Relaxed structures: SrHfRu2Ge2

A uniaxial stress strained SrHfRu2Ge2 along [010]. Positive strain is tensile. Indices refer to the conventional cell of the ordered crystal (Pmn21). The atoms and the rest of the lattice relaxed, so that the only stress is the imposed one.

SrHfRu2Ge2 (Pmn21), -1% uniaxial strain along [010], relaxed in PBE (GPAW):
{"group": "Pmn2_1", "cell": {"a": 4.437, "b": 7.331, "c": 7.141}, "sites": [["Ge", "2a", 0, 0.4509, 0.611], ["Ge", "2a", 0, 0.9308, 0.8664], ["Hf", "2a", 0, 0.3039, 0.2195], ["Ru", "2a", 0, 0.1166, 0.5443], ["Ru", "2a", 0, 0.5916, 0.9293], ["Sr", "2a", 0, 0.7739, 0.3296]]}

SrHfRu2Ge2 (Pmn21), +1% uniaxial strain along [010], relaxed in PBE (GPAW):
{"group": "Pmn2_1", "cell": {"a": 4.421, "b": 7.479, "c": 7.116}, "sites": [["Ge", "2a", 0, 0.4484, 0.614], ["Ge", "2a", 0, 0.9262, 0.8585], ["Hf", "2a", 0, 0.3125, 0.2224], ["Ru", "2a", 0, 0.1209, 0.5411], ["Ru", "2a", 0, 0.5922, 0.9304], ["Sr", "2a", 0, 0.776, 0.3336]]}

SrHfRu2Ge2 (Pmn21), +2% uniaxial strain along [010], relaxed in PBE (GPAW) (doubtful):
{"group": "Pmn2_1", "cell": {"a": 4.414, "b": 7.553, "c": 7.105}, "sites": [["Ge", "2a", 0, 0.447, 0.6157], ["Ge", "2a", 0, 0.924, 0.8545], ["Hf", "2a", 0, 0.3168, 0.2238], ["Ru", "2a", 0, 0.1232, 0.5392], ["Ru", "2a", 0, 0.5924, 0.9312], ["Sr", "2a", 0, 0.777, 0.3356]]}

SrHfRu2Ge2 (Pmn21), +2% uniaxial strain along [010], other dimensions held, relaxed in PBE (GPAW):
{"group": "Pmn2_1", "cell": {"a": 4.429, "b": 7.553, "c": 7.128}, "sites": [["Ge", "2a", 0, 0.4474, 0.6156], ["Ge", "2a", 0, 0.9234, 0.8547], ["Hf", "2a", 0, 0.3175, 0.2249], ["Ru", "2a", 0, 0.1238, 0.5385], ["Ru", "2a", 0, 0.5919, 0.9313], ["Sr", "2a", 0, 0.7776, 0.335]]}
